Relaxed structures: MoN

In MoN, one Mo atom in 16 (site 2 of 2) was replaced by Ru, Sb or W. All runs used one cell of 32 atoms, in which the atoms and the lattice relaxed.

Ru substituting for Mo (site 2 of 2) in MoN (P63mc), 1 in 16, relaxed in PBE (VASP):
{"group": "P3m1", "cell": {"a": 5.745, "c": 11.349}, "sites": [["Mo", "1a", 0, 0, 0.4889], ["Mo", "1a", 0, 0, 0.7398], ["Mo", "1a", 0, 0, 0.989], ["Mo", "3d", 0.0229, 0.5115, 0.4973], ["Mo", "3d", 0.0229, 0.5115, 0.997], ["Mo", "3d", 0.5118, 0.0237, 0.7469], ["Mo", "3d", 0.5131, 0.0261, 0.2475], ["N", "1b", "1/3", "2/3", 0.3595], ["N", "1b", "1/3", "2/3", 0.8607], ["N", "1c", "2/3", "1/3", 0.1097], ["N", "1c", "2/3", "1/3", 0.6113], ["N", "3d", 0.1667, 0.3335, 0.6245], ["N", "3d", 0.1712, 0.3424, 0.1247], ["N", "3d", 0.3305, 0.1652, 0.8732], ["N", "3d", 0.3393, 0.1696, 0.3765], ["Ru", "1a", 0, 0, 0.2327]]}

Sb substituting for Mo (site 2 of 2) in MoN (P63mc), 1 in 16, relaxed in PBE (VASP):
{"group": "P3m1", "cell": {"a": 5.791, "c": 11.499}, "sites": [["Mo", "1a", 0, 0, 0.4981], ["Mo", "1a", 0, 0, 0.7423], ["Mo", "1a", 0, 0, 0.9894], ["Mo", "3d", 0.0228, 0.5114, 0.5], ["Mo", "3d", 0.0275, 0.5138, 0.9913], ["Mo", "3d", 0.5128, 0.0256, 0.7457], ["Mo", "3d", 0.5132, 0.0265, 0.2473], ["N", "1b", "1/3", "2/3", 0.3612], ["N", "1b", "1/3", "2/3", 0.856], ["N", "1c", "2/3", "1/3", 0.1094], ["N", "1c", "2/3", "1/3", 0.6125], ["N", "3d", 0.1666, 0.3332, 0.6268], ["N", "3d", 0.1763, 0.3526, 0.111], ["N", "3d", 0.332, 0.166, 0.8694], ["N", "3d", 0.3522, 0.1761, 0.3888], ["Sb", "1a", 0, 0, 0.244]]}

W substituting for Mo (site 2 of 2) in MoN (P63mc), 1 in 16, relaxed in PBE (VASP):
{"group": "P3m1", "cell": {"a": 5.748, "c": 11.348}, "sites": [["Mo", "1a", 0, 0, 0.4933], ["Mo", "1a", 0, 0, 0.7423], ["Mo", "1a", 0, 0, 0.9913], ["Mo", "3d", 0.0226, 0.5113, 0.9963], ["Mo", "3d", 0.0239, 0.512, 0.4965], ["Mo", "3d", 0.5112, 0.0223, 0.2464], ["Mo", "3d", 0.5117, 0.0234, 0.7463], ["N", "1b", "1/3", "2/3", 0.3609], ["N", "1b", "1/3", "2/3", 0.8607], ["N", "1c", "2/3", "1/3", 0.1107], ["N", "1c", "2/3", "1/3", 0.6104], ["N", "3d", 0.1652, 0.3305, 0.1242], ["N", "3d", 0.1667, 0.3334, 0.6239], ["N", "3d", 0.3302, 0.1651, 0.3734], ["N", "3d", 0.3335, 0.1668, 0.8737], ["W", "1a", 0, 0, 0.2426]]}
